Relaxed structures: Ge2Si5

The amount of As in Ge2Si5 was varied, by putting it in place of one Ge atom (site 3 of 4) in cells of 28 and 14 atoms. In each cell the atoms and the lattice relaxed.

Ge2Si5 (Cm), relaxed in PBEsol (GPAW):
{"group": "Cm", "cell": {"a": 12.905, "b": 3.897, "c": 11.675, "beta": 95.75}, "sites": [["Ge", "2a", 0.0389, 0.5, 0.8922], ["Ge", "2a", 0.1068, 0, 0.1814], ["Ge", "2a", 0.355, 0, 0.9291], ["Ge", "2a", 0.4638, 0.5, 0.6043], ["Si", "2a", 0.001, 0.5, 0.4954], ["Si", "2a", 0.0737, 0, 0.783], ["Si", "2a", 0.1447, 0.5, 0.0733], ["Si", "2a", 0.179, 0.5, 0.4647], ["Si", "2a", 0.2161, 0, 0.3613], ["Si", "2a", 0.2493, 0, 0.7469], ["Si", "2a", 0.2836, 0.5, 0.6424], ["Si", "2a", 0.3206, 0.5, 0.0391], ["Si", "2a", 0.3919, 0, 0.321], ["Si", "2a", 0.4257, 0.5, 0.2158]]}

As substituting for Ge (site 3 of 4) in Ge2Si5 (Cm), 12.5% As, relaxed in PBEsol (GPAW):
28
Lattice="-6.4267 1.925 -0.001 0.0344 7.8142 0.016 1.1439 -3.9258 -11.5869" pbc="T T T"
Si -1.186 -0.038 -11.124
Si -1.166 3.889 -11.128
Si -3.49 0.008 -10.748
Si -3.47 3.831 -10.731
As -4.074 5.826 -9.478
Ge -4.108 1.918 -9.447
Si -0.049 -0.02 -9.074
Si -0.055 3.879 -9.062
Si -0.589 -1.971 -7.873
Si -0.577 1.926 -7.85
Si -2.889 1.933 -7.386
Si -2.864 5.827 -7.364
Si -3.512 -0.022 -6.217
Si -3.498 3.875 -6.203
Si -5.839 -0.04 -5.838
Si -5.818 3.869 -5.826
Ge -0.009 -0.011 -4.583
Ge 0.012 3.898 -4.566
Si -2.376 -0.031 -4.152
Si -2.356 3.895 -4.143
Si -2.929 1.932 -2.957
Si -2.915 5.839 -2.928
Si -5.225 1.926 -2.514
Si -5.209 5.837 -2.485
Ge -5.801 3.874 -1.25
Ge -5.788 7.799 -1.234
Ge -1.787 1.947 -0.836
Ge -1.783 5.847 -0.808

As substituting for Ge (site 3 of 4) in Ge2Si5 (Cm), 25% As, relaxed in PBEsol (GPAW):
14
Lattice="0.0001 -3.919 0 6.4553 1.9593 0.0295 -1.1204 0 11.4889" pbc="T T T"
Si 4.094 -1.96 0.462
Si 1.796 -1.96 0.844
As 1.186 0 2.108
Si 5.229 -1.959 2.507
Si 4.745 0 3.712
Si 2.439 0 4.187
Si 1.788 -1.96 5.324
Si -0.532 -1.959 5.71
Ge 5.309 -1.96 6.983
Si 2.936 -1.96 7.38
Si 2.362 0 8.564
Si 0.073 0 9.023
Ge -0.528 -1.959 10.261
Ge 3.501 0 10.678
